Tetragonal Hf3TiCN3 from first principles

Hf3TiCN3 was derived from Hf3ZrCN3 (P4/mmm; itself made from HfN by substitution) by replacing Zr by Ti.

We optimised the atoms and lattice with plane-wave r2SCAN, keeping the symmetry. For comparison we relaxed it with PBEsol.

Computing times, on virtual CPUs of a shared AMD EPYC server
Method | k-points | One run
r2SCAN | 11×11×4 | 58 s on 1 CPU
PBEsol | 11×11×4 | 39 s on 1 CPU
r2SCAN+D3(BJ)-ATM+SOC | 11×11×4 | 1.8 min on 1 CPU
HSE06 | 9×9×3 | 31 s on 4 CPUs
HISS | 9×9×3 | 39 s on 4 CPUs
PBEsol+DMFT (w2dynamics) | 14×14×4 | not given
One run is the wall time to compute the 8-atom cell from scratch, at fixed geometry with those k-points, plus any analysis of its bands, orbitals and charges, which differs between methods. DMFT's k-points and times are for primitive cells, which can have fewer atoms, and one run covers its bands and all the iterations of its loop.

The formation energy's elemental references include diamond-cubic C. The resistivity is only the part that phonons cause in a perfect, ordered crystal, by the Boltzmann equation with harmonic phonons and no thermal expansion. In tests, half of 74 compounds measured 1.1 to 2 times r2SCAN's value, or 1.2 to 2.1 times PBEsol's, in part from their defects. A quarter measured more, carbides often several times as much, and a few about a third less than was computed. Spin-orbit coupling is left out, and can matter with Hf: in tests with Ta, W, Re, Ir and Pt, leaving it out put the resistivity 4 to 36% low. The mean over directions is the inverse of the mean conductivity, and is near a polycrystal's value.

{"space_group": "P4/mmm (No. 123)", "abc_angstrom": [3.166, 3.166, 9.06], "angles": [90, 90, 90], "sites": [["C", "1a", 0, 0, 0], ["N", "2h", 0.5, 0.5, 0.2505], ["N", "1b", 0, 0, 0.5], ["Ti", "1c", 0.5, 0.5, 0], ["Hf", "2g", 0, 0, 0.2388], ["Hf", "1d", 0.5, 0.5, 0.5]]}

Property | Method and value
Formation energy (eV/atom) | r2SCAN gives −1.718, PBEsol gives −1.668
Volume per atom (Å³) | r2SCAN gives 11.35, PBEsol gives 11.13
Resistivity from phonons at 300 K (mean over directions), in μΩ cm | PBEsol gives 15.6
Bulk modulus (GPa) | PBEsol gives 272

It has no band gap in r2SCAN, and the states at the Fermi level are mainly Hf d and Ti d. It has none in HSE06 or HISS either. Dynamical mean-field theory (PBEsol+DMFT in w2dynamics; U = 4.6 eV and J = 0.57 eV on Ti d; a static U of 6 eV on N p) describes the paramagnet at 600 K. Such results depend on U and J, and some true Mott insulators stay metals. The paramagnet is a Fermi liquid. It has a mass enhancement of 1.0 and no large unscreened d moment.

At 0 K, PBEsol finds no imaginary vibration in a supercell of 256 atoms.